HfZrSn2O8 (Immm)

This crystal was built from HfSnO4 (P2/m; itself made from SnO2 by substitution) by replacing 50% of the Hf by Zr in an ordered pattern.

How was it computed?
r2SCAN: meta-GGA DFT (our DFT code), gave the structure
G0W0@HSE06: many-body GW (VASP), at the r2SCAN geometry
PBEsol: plane-wave DFT (our DFT code), relaxed for itself

Computing times, on virtual CPUs of a shared AMD EPYC server
Method | k-points | One run
r2SCAN (our DFT code) | 6×6×6 | 69 s on 1 CPU
PBEsol (our DFT code) | 6×6×6 | 27 s on 1 CPU
r2SCAN+D3(BJ)-ATM (our DFT code) | 6×6×6 | 36 s on 1 CPU
HSE06 (our DFT code) | 3×3×3 | 42 s on 1 CPU
DD-RSH-CAM (our DFT code) | 3×3×3 | 73 s on 1 CPU
G0W0@HSE06 (VASP) | 3×3×3 | not given
evGW0@r2SCAN (VASP) | 3×3×3 | not given
One run is the wall time to compute the 12-atom cell from scratch, at fixed geometry with those k-points, plus any analysis of its bands, orbitals and charges, which differs between methods. One run of DD-RSH-CAM (our DFT code) leaves out the run for its permittivity.

The G0W0@HSE06 gap is rough, as its basis and k-mesh aren't fully converged.

Where are the atoms?
data_HfZrSn2O8
_symmetry_space_group_name_H-M 'Immm'
_symmetry_Int_Tables_number 71
_cell_length_a 6.42
_cell_length_b 6.788
_cell_length_c 6.848
_cell_angle_alpha 90
_cell_angle_beta 90
_cell_angle_gamma 90
loop_
_atom_site_label
_atom_site_fract_x
_atom_site_fract_y
_atom_site_fract_z
O1 0.2519 0.3039 0
O2 0.5 0 0.1928
O3 0 0 0.1934
Sn1 0.25 0 0
Zr1 0 0.5 0
Hf1 0 0 0.5

What does the calculation predict?
Property | r2SCAN | G0W0@HSE06 | PBEsol
Band gap (eV) | 2.94 | 4.58 | 2.23
Formation energy (eV/atom) | −2.789 | n/a | −2.602
Volume per atom (Å³) | 12.44 | n/a | 12.43
Mean static permittivity | 17.4 | n/a | 18.9
Bulk modulus (GPa) | n/a | n/a | 203
Harmonic-mean electron mass (m_e) | 0.380 | n/a | 0.349

In r2SCAN the gap is direct in this ordered cell; the valence edge is mainly O p. The self-consistent evGW0@r2SCAN in the program VASP gives a band gap of 4.35 eV.

What is known of its stability?
At 0 K, r2SCAN finds no imaginary vibration at the zone centre.